Relaxed structures: Mg2ZnCd3Se3Te3

In Mg2ZnCd3Se3Te3, every Cd atom was replaced by Hg or Pb. Each began in the structure of Mg2ZnCd3Se3Te3, and the atoms and the lattice relaxed within its symmetry.

Mg2ZnCd3Se3Te3 (Cm), relaxed in HSE06:
{"group": "Cm", "cell": {"a": 7.617, "b": 13.198, "c": 7.654, "beta": 109.38}, "sites": [["Cd", "2a", 0.4847, 0, 0.4596], ["Cd", "4b", 0.488, 0.3361, 0.4602], ["Mg", "4b", 0.4996, 0.167, 0.9997], ["Se", "2a", 0.3536, 0, 0.0914], ["Se", "4b", 0.3689, 0.339, 0.0925], ["Te", "2a", 0.372, 0.5, 0.623], ["Te", "4b", 0.3729, 0.168, 0.6136], ["Zn", "2a", 0.4975, 0.5, 0.9937]]}

Mg2ZnCd3Se3Te3 (Cm), relaxed in HISS:
{"group": "Cm", "cell": {"a": 7.585, "b": 13.144, "c": 7.616, "beta": 109.4}, "sites": [["Cd", "2a", 0.0152, 0.5, 0.5403], ["Cd", "4b", 0.0118, 0.1637, 0.5396], ["Mg", "4b", 0.0004, 0.333, 0.0001], ["Se", "2a", 0.1475, 0.5, 0.9084], ["Se", "4b", 0.1305, 0.1603, 0.9071], ["Te", "2a", 0.1281, 0, 0.377], ["Te", "4b", 0.1273, 0.3319, 0.3873], ["Zn", "2a", 0.0026, 0, 0.0063]]}

Mg2ZnHg3Se3Te3 (Cm), relaxed in PBEsol:
{"group": "Cm", "cell": {"a": 7.597, "b": 13.166, "c": 7.554, "beta": 109.59}, "sites": [["Hg", "2a", 0.4826, 0, 0.4593], ["Hg", "4b", 0.4888, 0.3366, 0.4608], ["Mg", "4b", 0.0022, 0.333, 0.0068], ["Se", "2a", 0.3483, 0, 0.0865], ["Se", "4b", 0.3696, 0.3409, 0.0882], ["Te", "2a", 0.3703, 0.5, 0.6214], ["Te", "4b", 0.3734, 0.1684, 0.6138], ["Zn", "2a", 0.4976, 0.5, 0.9935]]}

Mg2ZnHg3Se3Te3 (Cm), relaxed in r2SCAN:
{"group": "Cm", "cell": {"a": 7.631, "b": 13.223, "c": 7.632, "beta": 109.47}, "sites": [["Hg", "2a", 0.4824, 0, 0.4592], ["Hg", "4b", 0.4889, 0.3369, 0.4604], ["Mg", "4b", 0.0014, 0.3331, 0.0046], ["Se", "2a", 0.3502, 0, 0.087], ["Se", "4b", 0.3688, 0.34, 0.0885], ["Te", "2a", 0.3708, 0.5, 0.6231], ["Te", "4b", 0.3737, 0.1685, 0.6147], ["Zn", "2a", 0.4978, 0.5, 0.9941]]}

Mg2ZnPb3Se3Te3 (P31m), relaxed in PBEsol:
{"group": "P31m", "cell": {"a": 7.4, "c": 7.606}, "sites": [["Mg", "2b", "1/3", "2/3", 0.0032], ["Pb", "3c", 0, 0.6718, 0.4152], ["Se", "3c", 0, 0.322, 0.1065], ["Te", "1a", 0, 0, 0.6503], ["Te", "2b", "1/3", "2/3", 0.6369], ["Zn", "1a", 0, 0, 0.004]]}

Mg2ZnPb3Se3Te3 (P31m), relaxed in r2SCAN:
{"group": "P31m", "cell": {"a": 7.441, "c": 7.779}, "sites": [["Mg", "2b", "1/3", "2/3", 0.9994], ["Pb", "3c", 0, 0.327, 0.5784], ["Se", "3c", 0, 0.6765, 0.9005], ["Te", "1a", 0, 0, 0.3469], ["Te", "2b", "1/3", "2/3", 0.3613], ["Zn", "1a", 0, 0, 0.9951]]}

Mg2ZnPb3Se3Te3 (P31m), relaxed in HISS:
{"group": "P31m", "cell": {"a": 7.419, "c": 7.747}, "sites": [["Mg", "2b", "1/3", "2/3", 0.0014], ["Pb", "3c", 0, 0.6718, 0.4223], ["Se", "3c", 0, 0.3233, 0.1001], ["Te", "1a", 0, 0, 0.6498], ["Te", "2b", "1/3", "2/3", 0.6377], ["Zn", "1a", 0, 0, 0.0046]]}

Mg2ZnPb3Se3Te3 (Cm), held on the lattice of Mg2ZnCd3Se3Te3, relaxed in HSE06:
{"group": "Cm", "cell": {"a": 7.617, "b": 13.198, "c": 7.654, "beta": 109.38}, "sites": [["Mg", "4b", 0.3498, 0.1672, 0.0558], ["Pb", "2a", 0.187, 0.5, 0.5438], ["Pb", "4b", 0.1912, 0.1638, 0.5776], ["Se", "2a", 0.4825, 0, 0.9174], ["Se", "4b", 0.4638, 0.3361, 0.9108], ["Te", "2a", 0.2795, 0, 0.3239], ["Te", "4b", 0.2756, 0.3223, 0.3299], ["Zn", "2a", 0.3237, 0.5, 0.9672]]}

Mg2ZnPb3Se3Te3 (Cm), held on the lattice of Mg2ZnCd3Se3Te3, relaxed in PBEsol:
{"group": "Cm", "cell": {"a": 7.56, "b": 13.101, "c": 7.569, "beta": 109.46}, "sites": [["Mg", "4b", 0.1454, 0.3333, 0.938], ["Pb", "2a", 0.3159, 0, 0.4501], ["Pb", "4b", 0.3082, 0.3358, 0.4183], ["Se", "2a", 0.0158, 0.5, 0.0892], ["Se", "4b", 0.0374, 0.1634, 0.0946], ["Te", "2a", 0.2281, 0.5, 0.6827], ["Te", "4b", 0.2268, 0.1761, 0.6743], ["Zn", "2a", 0.1714, 0, 0.0272]]}

Mg2ZnPb3Se3Te3 (Cm), held on the lattice of Mg2ZnCd3Se3Te3, relaxed in r2SCAN:
{"group": "Cm", "cell": {"a": 7.601, "b": 13.171, "c": 7.646, "beta": 109.35}, "sites": [["Mg", "4b", 0.3509, 0.1671, 0.058], ["Pb", "2a", 0.1876, 0.5, 0.5463], ["Pb", "4b", 0.1914, 0.1637, 0.5788], ["Se", "2a", 0.4832, 0, 0.9161], ["Se", "4b", 0.4632, 0.3365, 0.9102], ["Te", "2a", 0.2789, 0, 0.3226], ["Te", "4b", 0.2749, 0.3229, 0.3287], ["Zn", "2a", 0.3228, 0.5, 0.964]]}
